Relaxed structures: LuSeF

The crystal structure of LuSeF was changed from P4/nmm to Pnma or P-6m2. The composition was held, and the atoms and the lattice relaxed within each structure's symmetry.

LuSeF (P4/nmm), relaxed in r2SCAN+D3(BJ) (our DFT code):
{"group": "P4/nmm", "origin": 2, "cell": {"a": 3.77, "c": 6.995}, "sites": [["F", "2a", 0.25, 0.75, 0], ["Lu", "2c", 0.25, 0.25, 0.7842], ["Se", "2c", 0.25, 0.25, 0.3558]]}

LuSeF (Cmcm), relaxed in r2SCAN (our DFT code):
{"group": "Cmcm", "cell": {"a": 5.487, "b": 11.194, "c": 4.01}, "sites": [["F", "4c", 0, 0.0582, 0.75], ["Lu", "4c", 0, 0.1467, 0.25], ["Se", "4c", 0, 0.3338, 0.75]]}

LuSeF (P-6m2), relaxed in r2SCAN (our DFT code):
{"group": "P-6m2", "cell": {"a": 3.908, "c": 3.928}, "sites": [["F", "1e", "2/3", "1/3", 0], ["Lu", "1a", 0, 0, 0], ["Se", "1d", "1/3", "2/3", 0.5]]}

LuSeF (P-6m2), relaxed in PBEsol (our DFT code):
{"group": "P-6m2", "cell": {"a": 3.888, "c": 3.877}, "sites": [["F", "1e", "2/3", "1/3", 0], ["Lu", "1a", 0, 0, 0], ["Se", "1d", "1/3", "2/3", 0.5]]}

LuSeF (P-6m2), relaxed in r2SCAN+D3(BJ) (our DFT code):
{"group": "P-6m2", "cell": {"a": 3.894, "c": 3.905}, "sites": [["F", "1e", "2/3", "1/3", 0], ["Lu", "1a", 0, 0, 0], ["Se", "1d", "1/3", "2/3", 0.5]]}

LuSeF (P-6m2), relaxed in rev-vdW-DF2 (CP2K):
{"group": "P-6m2", "cell": {"a": 3.922, "c": 3.902}, "sites": [["F", "1e", "2/3", "1/3", 0], ["Lu", "1a", 0, 0, 0], ["Se", "1d", "1/3", "2/3", 0.5]]}
